Relaxed structures: TiPt3

In TiPt3, one Pt atom in 24 was replaced by Na, Zr or Hf. All runs used one cell of 32 atoms, in which the atoms and the lattice relaxed.

TiPt3 (Pm-3m), relaxed in GAM (VASP):
{"group": "Pm-3m", "cell": {"a": 3.956}, "sites": [["Pt", "3c", 0, 0.5, 0.5], ["Ti", "1a", 0, 0, 0]]}

Na substituting for Pt in TiPt3 (Pm-3m), 1 in 24, relaxed in r2SCAN (our DFT code):
{"group": "P4/mmm", "cell": {"a": 7.867, "c": 7.822}, "sites": [["Na", "1a", 0, 0, 0], ["Pt", "1b", 0, 0, 0.5], ["Pt", "1c", 0.5, 0.5, 0], ["Pt", "1d", 0.5, 0.5, 0.5], ["Pt", "2e", 0, 0.5, 0.5], ["Pt", "2f", 0, 0.5, 0], ["Pt", "8s", 0, 0.2509, 0.2485], ["Pt", "8t", 0.2492, 0.5, 0.2507], ["Ti", "4j", 0.2561, 0.2561, 0], ["Ti", "4k", 0.2491, 0.2491, 0.5]]}

Na substituting for Pt in TiPt3 (Pm-3m), 1 in 24, relaxed in PBEsol (our DFT code):
{"group": "P4/mmm", "cell": {"a": 7.821, "c": 7.788}, "sites": [["Na", "1a", 0, 0, 0], ["Pt", "1b", 0, 0, 0.5], ["Pt", "1c", 0.5, 0.5, 0], ["Pt", "1d", 0.5, 0.5, 0.5], ["Pt", "2e", 0, 0.5, 0.5], ["Pt", "2f", 0, 0.5, 0], ["Pt", "8s", 0, 0.2511, 0.2493], ["Pt", "8t", 0.2493, 0.5, 0.2506], ["Ti", "4j", 0.2557, 0.2557, 0], ["Ti", "4k", 0.2491, 0.2491, 0.5]]}

Na substituting for Pt in TiPt3 (Pm-3m), 1 in 24, relaxed in GAM (VASP):
{"group": "P4/mmm", "cell": {"a": 7.962, "c": 7.868}, "sites": [["Na", "1a", 0, 0, 0], ["Pt", "1b", 0, 0, 0.5], ["Pt", "1c", 0.5, 0.5, 0], ["Pt", "1d", 0.5, 0.5, 0.5], ["Pt", "2e", 0, 0.5, 0.5], ["Pt", "2f", 0, 0.5, 0], ["Pt", "8s", 0, 0.2511, 0.2481], ["Pt", "8t", 0.2497, 0.5, 0.2507], ["Ti", "4j", 0.2575, 0.2575, 0], ["Ti", "4k", 0.2485, 0.2485, 0.5]]}

Na substituting for Pt in TiPt3 (Pm-3m), 1 in 24, relaxed in HSE06 (our DFT code):
{"group": "P4/mmm", "cell": {"a": 7.851, "c": 7.788}, "sites": [["Na", "1a", 0, 0, 0], ["Pt", "1b", 0, 0, 0.5], ["Pt", "1c", 0.5, 0.5, 0], ["Pt", "1d", 0.5, 0.5, 0.5], ["Pt", "2e", 0, 0.5, 0.5], ["Pt", "2f", 0, 0.5, 0], ["Pt", "8s", 0, 0.2512, 0.2486], ["Pt", "8t", 0.2493, 0.5, 0.2504], ["Ti", "4j", 0.2567, 0.2567, 0], ["Ti", "4k", 0.2489, 0.2489, 0.5]]}

Zr substituting for Pt in TiPt3 (Pm-3m), 1 in 24, relaxed in r2SCAN (our DFT code):
{"group": "P4/mmm", "cell": {"a": 7.876, "c": 7.874}, "sites": [["Pt", "1b", 0, 0, 0.5], ["Pt", "1c", 0.5, 0.5, 0], ["Pt", "1d", 0.5, 0.5, 0.5], ["Pt", "2e", 0, 0.5, 0.5], ["Pt", "2f", 0, 0.5, 0], ["Pt", "8s", 0, 0.2535, 0.2482], ["Pt", "8t", 0.2498, 0.5, 0.253], ["Ti", "4j", 0.2584, 0.2584, 0], ["Ti", "4k", 0.248, 0.248, 0.5], ["Zr", "1a", 0, 0, 0]]}

Zr substituting for Pt in TiPt3 (Pm-3m), 1 in 24, relaxed in PBEsol (our DFT code):
{"group": "P4/mmm", "cell": {"a": 7.828, "c": 7.834}, "sites": [["Pt", "1b", 0, 0, 0.5], ["Pt", "1c", 0.5, 0.5, 0], ["Pt", "1d", 0.5, 0.5, 0.5], ["Pt", "2e", 0, 0.5, 0.5], ["Pt", "2f", 0, 0.5, 0], ["Pt", "8s", 0, 0.2533, 0.2487], ["Pt", "8t", 0.2499, 0.5, 0.2526], ["Ti", "4j", 0.2573, 0.2573, 0], ["Ti", "4k", 0.2483, 0.2483, 0.5], ["Zr", "1a", 0, 0, 0]]}

Zr substituting for Pt in TiPt3 (Pm-3m), 1 in 24, relaxed in GAM (VASP):
{"group": "P4/mmm", "cell": {"a": 7.959, "c": 7.925}, "sites": [["Pt", "1b", 0, 0, 0.5], ["Pt", "1c", 0.5, 0.5, 0], ["Pt", "1d", 0.5, 0.5, 0.5], ["Pt", "2e", 0, 0.5, 0.5], ["Pt", "2f", 0, 0.5, 0], ["Pt", "8s", 0, 0.2531, 0.2486], ["Pt", "8t", 0.2502, 0.5, 0.2522], ["Ti", "4j", 0.2578, 0.2578, 0], ["Ti", "4k", 0.2486, 0.2486, 0.5], ["Zr", "1a", 0, 0, 0]]}

Zr substituting for Pt in TiPt3 (Pm-3m), 1 in 24, relaxed in HSE06 (our DFT code):
{"group": "P4/mmm", "cell": {"a": 7.853, "c": 7.849}, "sites": [["Pt", "1b", 0, 0, 0.5], ["Pt", "1c", 0.5, 0.5, 0], ["Pt", "1d", 0.5, 0.5, 0.5], ["Pt", "2e", 0, 0.5, 0.5], ["Pt", "2f", 0, 0.5, 0], ["Pt", "8s", 0, 0.2537, 0.2485], ["Pt", "8t", 0.2499, 0.5, 0.2529], ["Ti", "4j", 0.2581, 0.2581, 0], ["Ti", "4k", 0.248, 0.248, 0.5], ["Zr", "1a", 0, 0, 0]]}

Hf substituting for Pt in TiPt3 (Pm-3m), 1 in 24, relaxed in r2SCAN (our DFT code):
{"group": "P4/mmm", "cell": {"a": 7.881, "c": 7.856}, "sites": [["Hf", "1a", 0, 0, 0], ["Pt", "1b", 0, 0, 0.5], ["Pt", "1c", 0.5, 0.5, 0], ["Pt", "1d", 0.5, 0.5, 0.5], ["Pt", "2e", 0, 0.5, 0.5], ["Pt", "2f", 0, 0.5, 0], ["Pt", "8s", 0, 0.2529, 0.2465], ["Pt", "8t", 0.2497, 0.5, 0.2533], ["Ti", "4j", 0.2591, 0.2591, 0], ["Ti", "4k", 0.2479, 0.2479, 0.5]]}

Hf substituting for Pt in TiPt3 (Pm-3m), 1 in 24, relaxed in PBEsol (our DFT code):
{"group": "P4/mmm", "cell": {"a": 7.832, "c": 7.819}, "sites": [["Hf", "1a", 0, 0, 0], ["Pt", "1b", 0, 0, 0.5], ["Pt", "1c", 0.5, 0.5, 0], ["Pt", "1d", 0.5, 0.5, 0.5], ["Pt", "2e", 0, 0.5, 0.5], ["Pt", "2f", 0, 0.5, 0], ["Pt", "8s", 0, 0.2529, 0.2474], ["Pt", "8t", 0.2498, 0.5, 0.2528], ["Ti", "4j", 0.2579, 0.2579, 0], ["Ti", "4k", 0.2482, 0.2482, 0.5]]}

Hf substituting for Pt in TiPt3 (Pm-3m), 1 in 24, relaxed in GAM (VASP):
{"group": "P4/mmm", "cell": {"a": 7.96, "c": 7.91}, "sites": [["Hf", "1a", 0, 0, 0], ["Pt", "1b", 0, 0, 0.5], ["Pt", "1c", 0.5, 0.5, 0], ["Pt", "1d", 0.5, 0.5, 0.5], ["Pt", "2e", 0, 0.5, 0.5], ["Pt", "2f", 0, 0.5, 0], ["Pt", "8s", 0, 0.2525, 0.2471], ["Pt", "8t", 0.2501, 0.5, 0.2524], ["Ti", "4j", 0.2581, 0.2581, 0], ["Ti", "4k", 0.2484, 0.2484, 0.5]]}

Hf substituting for Pt in TiPt3 (Pm-3m), 1 in 24, relaxed in HSE06 (our DFT code):
{"group": "P4/mmm", "cell": {"a": 7.857, "c": 7.837}, "sites": [["Hf", "1a", 0, 0, 0], ["Pt", "1b", 0, 0, 0.5], ["Pt", "1c", 0.5, 0.5, 0], ["Pt", "1d", 0.5, 0.5, 0.5], ["Pt", "2e", 0, 0.5, 0.5], ["Pt", "2f", 0, 0.5, 0], ["Pt", "8s", 0, 0.2533, 0.2473], ["Pt", "8t", 0.2497, 0.5, 0.2533], ["Ti", "4j", 0.259, 0.259, 0], ["Ti", "4k", 0.2479, 0.2479, 0.5]]}
